Relaxed structures: Hf2VIn

In Hf2VIn, every In atom was replaced by Al, Sn or Pb. Each began in the structure of Hf2VIn, and the atoms and the lattice relaxed within its symmetry.

Hf2VIn (P4/mmm), relaxed in PBEsol (VASP):
{"group": "P4/mmm", "cell": {"a": 3.348, "c": 6.826}, "sites": [["Hf", "2g", 0, 0, 0.2203], ["In", "1d", 0.5, 0.5, 0.5], ["V", "1c", 0.5, 0.5, 0]]}

Hf2VIn (P4/mmm), relaxed in revTPSS (VASP):
{"group": "P4/mmm", "cell": {"a": 3.361, "c": 6.79}, "sites": [["Hf", "2g", 0, 0, 0.2214], ["In", "1d", 0.5, 0.5, 0.5], ["V", "1c", 0.5, 0.5, 0]]}

Hf2VAl (P4/mmm), spin-polarized, relaxed in PBEsol (VASP):
{"group": "P4/mmm", "cell": {"a": 3.323, "c": 6.45}, "sites": [["Al", "1d", 0.5, 0.5, 0.5], ["Hf", "2g", 0, 0, 0.2352], ["V", "1c", 0.5, 0.5, 0]]}

Hf2VSn (P4/mmm), relaxed in PBEsol (VASP):
{"group": "P4/mmm", "cell": {"a": 3.476, "c": 6.295}, "sites": [["Hf", "2g", 0, 0, 0.2314], ["Sn", "1d", 0.5, 0.5, 0.5], ["V", "1c", 0.5, 0.5, 0]]}

Hf2VPb (P4/mmm), relaxed in PBEsol (VASP):
{"group": "P4/mmm", "cell": {"a": 3.485, "c": 6.466}, "sites": [["Hf", "2g", 0, 0, 0.2252], ["Pb", "1d", 0.5, 0.5, 0.5], ["V", "1c", 0.5, 0.5, 0]]}

Hf2VPb (P4/mmm), relaxed in revTPSS (VASP):
{"group": "P4/mmm", "cell": {"a": 3.492, "c": 6.469}, "sites": [["Hf", "2g", 0, 0, 0.2256], ["Pb", "1d", 0.5, 0.5, 0.5], ["V", "1c", 0.5, 0.5, 0]]}

Hf2VAl (P4/mmm), held on the lattice of Hf2VIn, spin-polarized, relaxed in r2SCAN (VASP):
{"group": "P4/mmm", "cell": {"a": 3.388, "c": 6.839}, "sites": [["Al", "1d", 0.5, 0.5, 0.5], ["Hf", "2g", 0, 0, 0.2392], ["V", "1c", 0.5, 0.5, 0]]}

Hf2VAl (P4/mmm), held on the lattice of Hf2VIn, spin-polarized, relaxed in PBEsol (VASP):
{"group": "P4/mmm", "cell": {"a": 3.348, "c": 6.826}, "sites": [["Al", "1d", 0.5, 0.5, 0.5], ["Hf", "2g", 0, 0, 0.2306], ["V", "1c", 0.5, 0.5, 0]]}
